Relaxed structures: Mg2ZrSnO6

One point defect at a time was put into Mg2ZrSnO6: Mg vacancy (site 1 of 2); Mg vacancy (site 2 of 2). The perfect cell has 40 atoms. Its lattice was held, and the atoms relaxed.

A neutral Mg vacancy (site 1 of 2) in Mg2ZrSnO6 (R3), 40-atom cell, spin-polarized, relaxed in r2SCAN (VASP):
{"group": "R3", "cell": {"a": 10.52, "c": 14.175}, "sites": [["Mg", "3a", 0, 0, 0.5043], ["Mg", "9b", 0.1648, 0.3351, 0.3329], ["Mg", "9b", 0.168, 0.3386, 0.8388], ["O", "9b", 0.0014, 0.1499, 0.3941], ["O", "9b", 0.0137, 0.6777, 0.724], ["O", "9b", 0.0167, 0.3389, 0.2299], ["O", "9b", 0.0186, 0.1798, 0.7265], ["O", "9b", 0.0197, 0.8397, 0.2267], ["O", "9b", 0.1488, 0.4581, 0.7317], ["O", "9b", 0.1645, 0.162, 0.8887], ["O", "9b", 0.1666, 0.6829, 0.2289], ["Sn", "3a", 0, 0, 0.2937], ["Sn", "9b", 0.1636, 0.83, 0.6264], ["Zr", "3a", 0, 0, 0.8118], ["Zr", "9b", 0.1669, 0.8301, 0.1235]]}

A neutral Mg vacancy (site 1 of 2) in Mg2ZrSnO6 (R3), 40-atom cell, spin-polarized, relaxed in PBEsol (VASP):
{"group": "R3", "cell": {"a": 10.533, "c": 14.158}, "sites": [["Mg", "3a", 0, 0, 0.505], ["Mg", "9b", 0.1652, 0.3355, 0.3339], ["Mg", "9b", 0.1674, 0.338, 0.8383], ["O", "9b", 0.0006, 0.1496, 0.3947], ["O", "9b", 0.0146, 0.6779, 0.7246], ["O", "9b", 0.0177, 0.3386, 0.2298], ["O", "9b", 0.0189, 0.1793, 0.7269], ["O", "9b", 0.0198, 0.8394, 0.2269], ["O", "9b", 0.1487, 0.4603, 0.7313], ["O", "9b", 0.1641, 0.1605, 0.8877], ["O", "9b", 0.1658, 0.6829, 0.2291], ["Sn", "3a", 0, 0, 0.2938], ["Sn", "9b", 0.1649, 0.8304, 0.6265], ["Zr", "3a", 0, 0, 0.8077], ["Zr", "9b", 0.1669, 0.831, 0.1236]]}

A neutral Mg vacancy (site 2 of 2) in Mg2ZrSnO6 (R3), 40-atom cell, spin-polarized, relaxed in r2SCAN (VASP):
{"group": "R3", "cell": {"a": 10.52, "c": 14.175}, "sites": [["Mg", "3a", 0, 0, 0.0034], ["Mg", "9b", 0.1669, 0.8319, 0.8362], ["Mg", "9b", 0.1692, 0.3388, 0.3347], ["O", "9b", 0.0012, 0.8506, 0.8963], ["O", "9b", 0.0026, 0.1594, 0.3861], ["O", "9b", 0.0161, 0.3402, 0.2268], ["O", "9b", 0.0169, 0.8393, 0.2266], ["O", "9b", 0.0171, 0.6804, 0.729], ["O", "9b", 0.0202, 0.1828, 0.7264], ["O", "9b", 0.1438, 0.6847, 0.2321], ["O", "9b", 0.1658, 0.4838, 0.7298], ["Sn", "3a", 0, 0, 0.3024], ["Sn", "9b", 0.1696, 0.3398, 0.6289], ["Zr", "3a", 0, 0, 0.7912], ["Zr", "9b", 0.1685, 0.3442, 0.1224]]}

A neutral Mg vacancy (site 2 of 2) in Mg2ZrSnO6 (R3), 40-atom cell, spin-polarized, relaxed in PBEsol (VASP):
{"group": "R3", "cell": {"a": 10.533, "c": 14.158}, "sites": [["Mg", "3a", 0, 0, 0.004], ["Mg", "9b", 0.1671, 0.8317, 0.8368], ["Mg", "9b", 0.1691, 0.8306, 0.3349], ["O", "9b", 0.0008, 0.8511, 0.8962], ["O", "9b", 0.0013, 0.1586, 0.386], ["O", "9b", 0.017, 0.3401, 0.2268], ["O", "9b", 0.0175, 0.6802, 0.729], ["O", "9b", 0.0177, 0.8398, 0.2262], ["O", "9b", 0.0202, 0.1824, 0.7269], ["O", "9b", 0.1444, 0.6845, 0.2314], ["O", "9b", 0.1649, 0.4834, 0.73], ["Sn", "3a", 0, 0, 0.3011], ["Sn", "9b", 0.1694, 0.3393, 0.6285], ["Zr", "3a", 0, 0, 0.7912], ["Zr", "9b", 0.1691, 0.3441, 0.1229]]}
